Relaxed structures: MgF2

Films of MgF2 with (001) faces were cut to different thicknesses. Each has the bulk's composition, and bare surfaces. The in-plane lattice was held at the bulk's, and all atoms relaxed.

The (001) surface of MgF2 (P42/mnm), 4.5 Å film, relaxed in r2SCAN (VASP):
9
Lattice="4.6051 0 0 0 4.6051 0 0 0 16.011" pbc="T T F"
F 3.62 0.985 6.48
F 0.985 3.62 6.48
Mg 2.303 2.303 6.62
Mg 0 0 8.006
F 1.364 1.364 8.006
F 3.241 3.241 8.006
Mg 2.303 2.303 9.391
F 3.62 0.985 9.531
F 0.985 3.62 9.531

The (001) surface of MgF2 (P42/mnm), 4.5 Å film, relaxed in LDA (VASP):
9
Lattice="4.5488 0 0 0 4.5488 0 0 0 16.011" pbc="T T F"
F 3.583 0.965 6.495
F 0.965 3.583 6.495
Mg 2.274 2.274 6.626
Mg 0 0 8.006
F 1.349 1.349 8.006
F 3.2 3.2 8.006
Mg 2.274 2.274 9.385
F 3.583 0.965 9.516
F 0.965 3.583 9.516

The (001) surface of MgF2 (P42/mnm), 6.0 Å film, relaxed in r2SCAN (VASP):
12
Lattice="4.6051 0 0 0 4.6051 0 0 0 17.5166" pbc="T T F"
F 3.603 1.002 6.423
F 1.002 3.603 6.423
Mg 2.303 2.303 6.759
Mg 0 0 7.783
F 1.364 1.364 8.106
F 3.241 3.241 8.106
F 3.667 0.938 9.411
F 0.938 3.667 9.411
Mg 2.303 2.303 9.733
Mg 0 0 10.758
F 1.3 1.3 11.094
F 3.305 3.305 11.094

The (001) surface of MgF2 (P42/mnm), 6.0 Å film, relaxed in LDA (VASP):
12
Lattice="4.5488 0 0 0 4.5488 0 0 0 17.5166" pbc="T T F"
F 3.565 0.984 6.44
F 0.984 3.565 6.44
Mg 2.274 2.274 6.77
Mg 0 0 7.799
F 1.35 1.35 8.119
F 3.199 3.199 8.119
F 3.624 0.925 9.397
F 0.925 3.624 9.397
Mg 2.274 2.274 9.718
Mg 0 0 10.746
F 1.291 1.291 11.077
F 3.258 3.258 11.077

The (001) surface of MgF2 (P42/mnm), 7.5 Å film, relaxed in r2SCAN (VASP):
15
Lattice="4.6051 0 0 0 4.6051 0 0 0 19.0221" pbc="T T F"
F 3.617 0.989 6.444
F 0.989 3.617 6.444
Mg 2.303 2.303 6.655
Mg 0 0 7.895
F 1.375 1.375 8.029
F 3.23 3.23 8.029
F 3.699 0.906 9.511
Mg 2.303 2.303 9.511
F 0.906 3.699 9.511
F 1.375 1.375 10.993
F 3.23 3.23 10.993
Mg 0 0 11.127
Mg 2.303 2.303 12.367
F 3.617 0.989 12.578
F 0.989 3.617 12.578

The (001) surface of MgF2 (P42/mnm), 7.5 Å film, relaxed in LDA (VASP):
15
Lattice="4.5488 0 0 0 4.5488 0 0 0 19.0221" pbc="T T F"
F 3.58 0.969 6.469
F 0.969 3.58 6.469
Mg 2.274 2.274 6.671
Mg 0 0 7.911
F 1.358 1.358 8.042
F 3.19 3.19 8.042
F 3.656 0.893 9.511
Mg 2.274 2.274 9.511
F 0.893 3.656 9.511
F 1.358 1.358 10.98
F 3.19 3.19 10.98
Mg 0 0 11.111
Mg 2.274 2.274 12.351
F 3.58 0.969 12.553
F 0.969 3.58 12.553
